Crystal record: BaSc2SnO6 (R32)

This crystal was derived from BaSc2ZrO6 (R32; itself made from LaAlO3 by substitution) by replacing Zr by Sn.

Structure relaxed by PBE in the program Quantum ESPRESSO. Also run on that structure: the hybrid HSEsol (our DFT code). Relaxed separately: the machine-learned potential MACE-MPA-0 and r2SCAN (our DFT code).

Computing times, on virtual CPUs of a shared Intel Xeon (Granite Rapids) server
Method | k-points | One run
PBE (Quantum ESPRESSO) | 6×6×6 | not given
r2SCAN (our DFT code) | 6×6×6 | 40 s on 1 CPU
HSEsol (our DFT code) | 3×3×3 | 68 s on 1 CPU
MACE-MPA-0 | n/a | under 1 s on 1 CPU
One run is the wall time to compute the 10-atom cell from scratch, at fixed geometry with those k-points, plus any analysis of its bands, orbitals and charges, which differs between methods.

A machine-learned potential finds that this structure, once disturbed, distorts and gains at least 90 meV per atom.

Trigonal, R32 (No. 155, hexagonal axes), with a = 5.732 Å, c = 14.615 Å
O 9d (0, 0.3500, 0), 9e (0, 0.5526, 1/2)
Sc 6c (0, 0, 0.2424)
Sn 3a (0, 0, 0)
Ba 3b (0, 0, 1/2)

Ba has 3 O at 2.56 Å; Sc has 6 O at 2.01 to 2.29 Å; Sn has 3 O at 2.01 Å.

At 0 K, PBE+U+D3(BJ)-ATM in our DFT code finds it unstable, with imaginary vibration at the zone centre (down to 169i cm⁻¹).

Property | Method and value
Band gap (eV) | PBE gives 1.22, HSEsol gives 2.40, r2SCAN gives 1.76
Formation energy (eV/atom) | PBE gives −2.636, MACE-MPA-0 gives −2.770, r2SCAN gives −2.898
Volume per atom (Å³) | PBE gives 13.86, MACE-MPA-0 gives 14.05, r2SCAN gives 13.45
Harmonic-mean electron mass (m_e) | r2SCAN gives 0.454
Highest TO phonon at Γ (cm⁻¹) | MACE-MPA-0 gives 703

In PBE the gap is indirect; the valence edge is mainly O p.